Relaxed structures: GeTaVS6

A uniaxial stress strained a sheet of GeTaVS6 in its plane, at right angles to a shortest lattice vector. Positive strain is tensile. The atoms and the rest of the lattice relaxed, so that the only stress is the imposed one.

A sheet of GeTaVS6, relaxed in PBE (GPAW):
9
Lattice="0 6.0462 0 -5.2361 -3.0231 0 0 0 15.8041" pbc="T T F"
S -1.732 1.074 6.518
S -3.44 3.986 6.518
S -0.064 4.009 6.518
Ge -3.491 0 7.902
Ta 0 0 7.902
V -1.745 3.023 7.902
S -0.064 2.037 9.286
S -3.44 2.06 9.286
S -1.732 4.972 9.286

A sheet of GeTaVS6, +1.5% uniaxial strain in its plane, at right angles to a shortest lattice vector, relaxed in LDA (Quantum ESPRESSO):
9
Lattice="0 5.8731 0 -5.1789 -2.9366 0 0 0 15.8041" pbc="T T F"
S -1.725 1.037 6.528
S -0.054 3.878 6.535
S -3.391 3.873 6.556
Ge -3.451 0 7.902
Ta -0.031 0 7.902
V -1.714 2.937 7.902
S -3.391 2 9.248
S -0.054 1.995 9.269
S -1.725 4.836 9.276

A sheet of GeTaVS6, +1.5% uniaxial strain in its plane, at right angles to a shortest lattice vector, relaxed in PBE (GPAW):
9
Lattice="0 6.0276 0 -5.3148 -3.0138 0 0 0 15.8041" pbc="T T F"
S -1.75 1.066 6.511
S -3.485 3.961 6.544
S -0.065 3.997 6.521
Ge -3.543 0 7.902
Ta -0.038 0 7.902
V -1.765 3.014 7.902
S -0.065 2.031 9.283
S -3.485 2.067 9.26
S -1.75 4.962 9.293

A sheet of GeTaVS6, +3% uniaxial strain in its plane, at right angles to a shortest lattice vector, relaxed in LDA (Quantum ESPRESSO):
9
Lattice="0 5.8532 0 -5.2555 -2.9266 0 0 0 15.8041" pbc="T T F"
S -1.744 1.027 6.52
S -0.053 3.864 6.539
S -3.435 3.846 6.584
Ge -3.501 0 7.902
Ta -0.072 0 7.902
V -1.728 2.927 7.902
S -3.435 2.007 9.22
S -0.053 1.989 9.265
S -1.744 4.826 9.284

A sheet of GeTaVS6, +3% uniaxial strain in its plane, at right angles to a shortest lattice vector, relaxed in PBE (GPAW):
9
Lattice="0 6.0088 0 -5.3934 -3.0044 0 0 0 15.8041" pbc="T T F"
S -1.765 1.057 6.501
S -0.064 3.986 6.525
S -3.526 3.936 6.571
Ge -3.597 0 7.902
Ta -0.082 0 7.902
V -1.79 3.004 7.902
S -3.526 2.073 9.233
S -0.064 2.023 9.279
S -1.765 4.952 9.303

A sheet of GeTaVS6, +6% uniaxial strain in its plane, at right angles to a shortest lattice vector, relaxed in LDA (Quantum ESPRESSO):
9
Lattice="0 5.8156 0 -5.4085 -2.9078 0 0 0 15.8041" pbc="T T F"
S -1.779 1.01 6.512
S -0.053 3.838 6.548
S -3.52 3.798 6.627
Ge -3.611 0 7.902
Ta -0.139 0 7.902
V -1.773 2.908 7.902
S -3.52 2.017 9.178
S -0.053 1.977 9.256
S -1.779 4.805 9.292

A sheet of GeTaVS6, +6% uniaxial strain in its plane, at right angles to a shortest lattice vector, relaxed in PBE (GPAW):
9
Lattice="0 5.9764 0 -5.5505 -2.9882 0 0 0 15.8041" pbc="T T F"
S -1.793 1.046 6.495
S -0.059 3.968 6.535
S -3.607 3.896 6.605
Ge -3.727 0 7.902
Ta -0.146 0 7.902
V -1.861 2.988 7.902
S -3.607 2.08 9.199
S -0.059 2.009 9.269
S -1.793 4.931 9.309

A sheet of GeTaVS6, +6% uniaxial strain in its plane, at right angles to a shortest lattice vector, other dimensions held, relaxed in LDA (Quantum ESPRESSO):
9
Lattice="0 5.8917 0 -5.4085 -2.9459 0 0 0 15.8041" pbc="T T F"
S -1.774 1.031 6.525
S -3.522 3.851 6.629
S -0.059 3.897 6.561
Ge -3.608 0 7.902
Ta -0.126 0 7.902
V -1.783 2.946 7.902
S -3.522 2.041 9.175
S -0.059 1.995 9.243
S -1.774 4.861 9.279

A sheet of GeTaVS6, +6% uniaxial strain in its plane, at right angles to a shortest lattice vector, other dimensions held, relaxed in PBE (GPAW):
9
Lattice="0 6.0464 0 -5.5505 -3.0232 0 0 0 15.8041" pbc="T T F"
S -1.786 1.066 6.505
S -0.065 4.023 6.546
S -3.608 3.942 6.607
Ge -3.725 0 7.902
Ta -0.137 0 7.902
V -1.872 3.023 7.902
S -3.608 2.104 9.197
S -0.065 2.023 9.258
S -1.786 4.981 9.299
